Relaxed structures: TlNiO3

In TlNiO3, every Ni atom was replaced by V, Mn or Fe. Each began in the structure of TlNiO3, and the atoms and the lattice relaxed within its symmetry.

TlNiO3 (R3c), spin-polarized, relaxed in PBE (VASP):
{"group": "R3c", "cell": {"a": 5.382, "c": 13.324}, "sites": [["Ni", "6a", 0, 0, 0.4928], ["O", "18b", 0.0105, 0.4121, 0.7506], ["Tl", "6a", 0, 0, 0.227]]}

TlNiO3 (R3c), spin-polarized, relaxed in r2SCAN (VASP) (doubtful):
{"group": "R3c", "cell": {"a": 5.328, "c": 13.083}, "sites": [["Ni", "6a", 0, 0, 0.0066], ["O", "18b", 0.0757, 0.3416, 0.5842], ["Tl", "6a", 0, 0, 0.2692]]}

TlFeO3 (R-3c), spin-polarized, unstable to distortion according to a learned potential, relaxed in r2SCAN (VASP) (doubtful):
{"group": "R-3c", "cell": {"a": 5.452, "c": 13.585}, "sites": [["Fe", "6b", 0, 0, 0], ["O", "18e", 0, 0.3924, 0.25], ["Tl", "6a", 0, 0, 0.25]]}

TlVO3 (R3m), held on the lattice of TlNiO3, relaxed in PBE (VASP):
{"group": "R3m", "cell": {"a": 5.382, "c": 6.662}, "sites": [["O", "9b", 0.1667, 0.3333, 0.8219], ["Tl", "3a", 0, 0, 0.4886], ["V", "3a", 0, 0, 0.9887]]}
